Relaxed structures: YAl2N3

Films of YAl2N3 with (110) faces were cut to different thicknesses. Each has the bulk's composition, and bare surfaces. Indices refer to the conventional cell of the ordered crystal (Cmc21). The in-plane lattice was held at the bulk's, and all atoms relaxed.

YAl2N3 (Cmc21), relaxed in PBEsol (VASP):
{"group": "Cmc2_1", "cell": {"a": 10.119, "b": 5.745, "c": 5.104}, "sites": [["Al", "8b", 0.1751, 0.1657, 0.989], ["N", "4a", 0, 0.292, 0.9331], ["N", "8b", 0.1927, 0.1386, 0.3562], ["Y", "4a", 0, 0.3078, 0.4645]]}

The (110) surface of YAl2N3 (Cmc21), 5.0 Å film, relaxed in PBEsol (VASP):
12
Lattice="5.1039 0 0 0 5.8178 0 0 0 16.4046" pbc="T T F"
Y 2.374 4.018 6.289
N 4.572 3.9 6.638
N 1.855 1.976 6.712
Al 0.065 2.204 7.025
N 4.41 0.942 8.148
Al 2.485 1.026 8.217
Al 5.037 4.938 8.187
N 1.858 5.021 8.256
Al 2.617 3.76 9.38
N 4.407 3.987 9.692
N 2.02 2.064 9.766
Y 4.926 1.946 10.115

The (110) surface of YAl2N3 (Cmc21), 10.0 Å film, relaxed in PBEsol (VASP):
24
Lattice="5.1039 0 0 0 5.8178 0 0 0 21.4" pbc="T T F"
Y 2.393 3.981 6.484
N 1.847 1.873 6.552
Al 0.064 2.068 6.8
N 4.588 3.793 6.806
N 4.377 0.883 7.934
Al 2.496 1.025 8.096
Al 5.033 4.967 8.229
N 1.838 5.057 8.363
N 2.214 2.136 9.668
Y 4.903 2.126 9.785
Al 2.495 4.053 9.847
N 4.377 4.305 9.889
N 1.825 4.64 11.511
Y 2.351 1.002 11.615
Al 5.047 4.893 11.553
N 4.766 0.991 11.732
N 4.39 3.888 13.037
Al 2.481 3.978 13.171
Al 5.048 2.102 13.304
N 1.825 2.245 13.466
Al 2.616 1.06 14.6
N 2.036 5.152 14.594
N 4.399 1.254 14.848
Y 4.945 4.964 14.916

The (110) surface of YAl2N3 (Cmc21), 15.0 Å film, relaxed in PBEsol (VASP):
36
Lattice="5.1039 0 0 0 5.8178 0 0 0 26.3955" pbc="T T F"
Y 2.39 3.999 6.445
N 1.854 1.907 6.636
N 4.599 3.844 6.727
Al 0.067 2.118 6.858
N 4.394 0.922 8
Al 2.5 1.024 8.16
Al 5.04 4.973 8.189
N 1.848 5.038 8.341
N 2.214 2.087 9.776
Al 2.493 4.025 9.825
N 4.38 4.273 9.823
Y 4.903 2.083 9.894
N 1.808 4.638 11.47
Al 5.045 4.861 11.467
Y 2.361 0.972 11.767
N 4.761 0.906 11.865
N 4.348 3.825 12.87
Al 2.486 3.952 13.084
Al 5.038 2.157 13.312
N 1.796 2.284 13.526
N 2.209 5.203 14.531
Y 4.913 5.137 14.629
Al 2.493 1.248 14.929
N 4.36 1.471 14.926
Y 2.351 4.027 16.502
N 1.828 1.837 16.572
Al 5.045 2.084 16.57
N 4.766 4.022 16.62
N 4.4 1.072 18.054
Al 2.488 1.136 18.207
Al 5.052 5.085 18.236
N 1.842 5.188 18.395
Al 2.619 3.991 19.538
N 2.047 2.265 19.668
N 4.406 4.202 19.759
Y 4.942 2.11 19.951
